Relaxed structures: Cd3Hg2Se2Te3

In Cd3Hg2Se2Te3, one Te atom in 9 (next to 4 Cd) was replaced by Sb or Bi. All runs used one cell of 30 atoms, in which the atoms and the lattice relaxed.

Cd3Hg2Se2Te3 (Cm), relaxed in optB88-vdW (CP2K):
{"group": "Cm", "cell": {"a": 7.965, "b": 4.597, "c": 18.915, "beta": 98.14}, "sites": [["Cd", "2a", 0.0001, 0, 0.9978], ["Cd", "2a", 0.1048, 0.5, 0.8146], ["Cd", "2a", 0.2014, 0, 0.6067], ["Hg", "2a", 0.2991, 0.5, 0.3973], ["Hg", "2a", 0.3948, 0, 0.1839], ["Se", "2a", 0.0474, 0, 0.1418], ["Se", "2a", 0.1534, 0.5, 0.9582], ["Te", "2a", 0.253, 0, 0.7595], ["Te", "2a", 0.3496, 0.5, 0.5512], ["Te", "2a", 0.4463, 0, 0.339]]}

Sb substituting for Te (next to 4 Cd) in Cd3Hg2Se2Te3 (Cm), 1 in 9, relaxed in r2SCAN (VASP):
30
Lattice="-0.0055 -7.8169 -0.0005 -6.7668 -3.9132 0.0005 2.2559 -1.3025 -18.5646" pbc="T T T"
Cd -2.274 -9.114 -18.544
Cd -4.511 -5.232 -18.548
Cd 0.013 -5.205 -18.548
Se -4.514 -10.444 -17.795
Se -2.242 -6.509 -17.795
Se -0.012 -2.6 -17.797
Cd -4.52 -10.353 -15.133
Cd -2.324 -6.549 -15.133
Cd 0.06 -2.641 -15.136
Te -0.005 -7.819 -14.087
Te -2.255 -3.909 -14.086
Sb -4.513 -7.821 -14.042
Cd -4.517 -7.819 -11.299
Cd -0.006 -7.817 -11.249
Cd -2.258 -3.91 -11.248
Te -2.265 -9.119 -10.185
Te -4.511 -5.219 -10.182
Te 0.001 -5.21 -10.183
Hg -2.251 -9.127 -7.371
Hg -4.512 -5.195 -7.368
Hg -0.02 -5.222 -7.368
Te -4.515 -10.415 -6.288
Te -2.267 -6.523 -6.288
Te 0.009 -2.612 -6.298
Hg -4.514 -10.428 -3.432
Hg -2.256 -6.517 -3.432
Hg 0.003 -2.608 -3.448
Se -0.002 -7.822 -2.653
Se -2.251 -3.911 -2.652
Se -4.513 -7.821 -2.648

Sb substituting for Te (next to 4 Cd) in Cd3Hg2Se2Te3 (Cm), 1 in 9, relaxed in PBEsol (VASP):
30
Lattice="-0.0046 -7.7456 -0.0013 -6.7056 -3.8768 0.0013 2.2391 -1.2927 -18.4015" pbc="T T T"
Cd -2.249 -9.032 -18.378
Cd -4.467 -5.186 -18.381
Cd 0.016 -5.159 -18.382
Se -4.469 -10.351 -17.635
Se -2.218 -6.451 -17.635
Se -0.009 -2.578 -17.636
Cd -4.476 -10.265 -14.996
Cd -2.295 -6.488 -14.996
Cd 0.057 -2.616 -14.997
Te -0.003 -7.749 -13.961
Te -2.233 -3.874 -13.96
Sb -4.469 -7.751 -13.917
Cd -4.472 -7.749 -11.196
Cd -0.002 -7.747 -11.154
Cd -2.234 -3.876 -11.152
Te -2.24 -9.038 -10.097
Te -4.467 -5.174 -10.094
Te 0.005 -5.164 -10.096
Hg -2.228 -9.045 -7.308
Hg -0.016 -5.175 -7.307
Hg -4.469 -5.15 -7.306
Te -4.471 -10.321 -6.235
Te -2.245 -6.464 -6.235
Te 0.011 -2.589 -6.243
Hg -4.473 -10.331 -3.407
Hg -2.236 -6.457 -3.407
Hg 0.002 -2.584 -3.419
Se -0.002 -7.75 -2.633
Se -4.472 -7.749 -2.627
Se -2.231 -3.874 -2.631

Sb substituting for Te (next to 4 Cd) in Cd3Hg2Se2Te3 (Cm), 1 in 9, relaxed in optB88-vdW (CP2K):
30
Lattice="-0.0077 -7.9343 -0.0002 -6.8675 -3.9738 0.0002 2.2873 -1.3206 -18.8491" pbc="T T T"
Cd -2.311 -9.251 -18.813
Cd -4.578 -5.309 -18.82
Cd 0.009 -5.285 -18.82
Se -4.584 -10.602 -18.064
Se -2.277 -6.607 -18.064
Se -0.012 -2.639 -18.073
Cd -4.595 -10.51 -15.368
Cd -2.363 -6.643 -15.368
Cd 0.049 -2.675 -15.381
Sb -4.59 -7.935 -14.262
Te -0.013 -7.935 -14.316
Te -2.293 -3.965 -14.315
Cd -4.588 -7.936 -11.473
Cd -0.004 -7.937 -11.442
Cd -2.288 -3.971 -11.442
Te -2.296 -9.259 -10.371
Te -4.576 -5.295 -10.362
Te -0.002 -5.294 -10.363
Hg -2.285 -9.266 -7.505
Hg -4.584 -5.263 -7.494
Hg -0.033 -5.303 -7.494
Te -4.585 -10.564 -6.371
Te -2.311 -6.625 -6.371
Te 0.009 -2.652 -6.383
Hg -4.578 -10.586 -3.464
Hg -2.288 -6.62 -3.464
Hg 0.005 -2.649 -3.481
Se -4.578 -7.942 -2.664
Se 0.001 -7.942 -2.671
Se -2.28 -3.973 -2.671

Bi substituting for Te (next to 4 Cd) in Cd3Hg2Se2Te3 (Cm), 1 in 9, relaxed in r2SCAN (VASP):
30
Lattice="-0.003 -7.827 -0.0012 -6.7769 -3.9161 0.0012 2.2631 -1.3066 -18.6259" pbc="T T T"
Se -4.516 -10.46 -17.877
Se -2.239 -6.516 -17.877
Se -0.01 -2.604 -17.878
Cd -4.52 -10.412 -15.223
Cd -2.283 -6.537 -15.223
Cd 0.027 -2.625 -15.224
Te 0 -7.831 -14.128
Te -2.255 -3.915 -14.127
Bi -4.514 -7.832 -14.044
Cd -0.001 -7.828 -11.278
Cd -2.258 -3.916 -11.276
Cd -4.521 -7.828 -11.221
Te -2.246 -9.142 -10.198
Te -4.515 -5.204 -10.194
Te -0.014 -5.229 -10.195
Hg -2.241 -9.145 -7.377
Hg -4.516 -5.187 -7.372
Hg -0.029 -5.237 -7.373
Te -4.519 -10.418 -6.304
Te -2.277 -6.535 -6.304
Te 0.017 -2.619 -6.318
Hg -4.518 -10.439 -3.452
Hg -2.259 -6.526 -3.452
Hg 0.005 -2.612 -3.473
Se -4.519 -7.829 -2.665
Se 0 -7.833 -2.674
Se -2.253 -3.914 -2.673
Cd -4.535 -7.82 -0.002
Cd -2.245 -3.906 -0.008
Cd 0 -0.017 -0.008

Bi substituting for Te (next to 4 Cd) in Cd3Hg2Se2Te3 (Cm), 1 in 9, relaxed in PBEsol (VASP):
30
Lattice="-0.0035 -7.7556 -0.0016 -6.7148 -3.8808 0.0016 2.2438 -1.2955 -18.4659" pbc="T T T"
Cd -2.251 -9.044 -18.463
Se -4.475 -10.365 -17.721
Se -2.218 -6.457 -17.721
Se -0.009 -2.581 -17.721
Cd -4.478 -10.322 -15.088
Cd -2.258 -6.476 -15.088
Cd 0.026 -2.601 -15.089
Te 0.001 -7.76 -14.005
Te -2.233 -3.88 -14.004
Bi -4.471 -7.762 -13.916
Cd 0 -7.758 -11.189
Cd -2.236 -3.881 -11.187
Cd -4.478 -7.758 -11.114
Te -2.222 -9.061 -10.112
Te -4.473 -5.156 -10.108
Te -0.014 -5.183 -10.109
Hg -2.219 -9.063 -7.317
Hg -0.026 -5.189 -7.314
Hg -4.474 -5.142 -7.312
Te -4.476 -10.323 -6.252
Te -2.255 -6.477 -6.252
Te 0.019 -2.597 -6.263
Hg -4.478 -10.343 -3.426
Hg -2.24 -6.466 -3.426
Hg 0.004 -2.588 -3.443
Se -0.001 -7.761 -2.654
Se -2.233 -3.878 -2.653
Se -4.479 -7.758 -2.644
Cd -2.226 -3.87 -0.005
Cd -0.001 -0.016 -0.005

Bi substituting for Te (next to 4 Cd) in Cd3Hg2Se2Te3 (Cm), 1 in 9, relaxed in optB88-vdW (CP2K):
30
Lattice="-0.004 -7.9456 -0.0015 -6.8791 -3.9763 0.0015 2.2977 -1.3266 -18.9118" pbc="T T T"
Cd -2.307 -9.266 -18.895
Se -4.586 -10.621 -18.154
Se -2.273 -6.614 -18.154
Se -0.009 -2.644 -18.152
Cd -4.597 -10.575 -15.464
Cd -2.318 -6.627 -15.464
Cd 0.029 -2.666 -15.462
Te -0.006 -7.95 -14.359
Te -2.291 -3.97 -14.358
Bi -4.579 -7.954 -14.261
Cd 0.005 -7.951 -11.474
Cd -2.285 -3.979 -11.472
Cd -4.584 -7.951 -11.388
Te -2.27 -9.287 -10.378
Te -4.578 -5.281 -10.374
Te -0.014 -5.315 -10.376
Hg -2.268 -9.288 -7.504
Hg -4.587 -5.253 -7.499
Hg -0.043 -5.321 -7.5
Te -4.59 -10.566 -6.388
Te -2.322 -6.638 -6.388
Te 0.023 -2.663 -6.402
Hg -4.588 -10.595 -3.483
Hg -2.296 -6.625 -3.483
Hg 0.006 -2.653 -3.503
Se -0.001 -7.952 -2.697
Se -4.588 -7.948 -2.679
Se -2.287 -3.973 -2.695
Cd -2.28 -3.964 0
Cd -0.001 -0.017 0
